Fe4IrCd5 (P4/mmm)

This crystal was modelled from Fe4IrAl5 (P4/mmm) by replacing Al by Cd.

Method
VASP relaxed the cell in PBEsol, with PBE PAW potentials (Fe, Cd, Ir), a 450 eV cutoff, Gaussian smearing of 0.1 eV. That geometry also served for r2SCAN (GPAW) and MS-B86bl (VASP). A copy was also relaxed with the machine-learned potential SevenNet-l3i5.

Computing times, on virtual CPUs of a shared AMD EPYC server
Method | k-points | One run
PBEsol (VASP) | 11×11×2 | not given
r2SCAN (GPAW) | 11×11×2 | 12 min on 8 CPUs
MS-B86bl (VASP) | 11×11×2 | not given
SevenNet-l3i5 | n/a | under 1 s on 1 CPU
PBEsol+DMFT (w2dynamics) | 10×10×2 | not given
One run is the wall time to compute the 10-atom cell from scratch, at fixed geometry with those k-points, plus any analysis of its bands, orbitals and charges, which differs between methods. DMFT's k-points and times are for primitive cells, which can have fewer atoms, and one run covers its bands and all the iterations of its loop.

A machine-learned potential finds that this structure, once disturbed, distorts and gains at least 97 meV per atom. MS-B86bl is a meta-GGA “made simple”, meant for molecules on metals. The density of states is a broadened average over interpolated bands, and can be 20% or more from the value at the Fermi level itself. The spins were started parallel, and another order may lie lower.

Properties
Property | Method and value
Formation energy (eV/atom) | PBEsol gives 0.413, SevenNet-l3i5 gives 0.399
Spin moment per atom (μB) | PBEsol gives 0.98, r2SCAN gives 1.13, MS-B86bl gives 1.09
Volume per atom (Å³) | PBEsol gives 15.51, SevenNet-l3i5 gives 16.34
Density of states at E_F (states/eV per atom) | PBEsol gives 0.81, r2SCAN gives 0.62, MS-B86bl gives 0.54

It has no band gap in PBEsol, and the states at the Fermi level are mainly Fe d. Dynamical mean-field theory (PBEsol+DMFT in w2dynamics; U = 6.6 eV and J = 0.82 eV on Fe d) describes the paramagnet at 600 K. Such results depend on U and J. The paramagnet is a metal whose carriers scatter strongly off the large moments of Fe, so no mass enhancement is given. It has unscreened d moments of up to 2.4 μB.

Stability
At 0 K, SevenNet-l3i5 finds it unstable against strain. In PBEsol it is unstable against its elements.

Structure
The crystal is tetragonal (P4/mmm). Its primitive cell in extended XYZ format, in Å:
10
Lattice="-3.2784 0 0 0 -3.2784 0 0 0 14.4298" pbc="T T T"
Cd -1.639 -1.639 7.215
Cd -1.639 -1.639 1.514
Cd -1.639 -1.639 12.916
Cd -1.639 -1.639 4.372
Cd -1.639 -1.639 10.058
Fe 0 0 3.023
Fe 0 0 11.407
Fe 0 0 5.718
Fe 0 0 8.712
Ir 0 0 0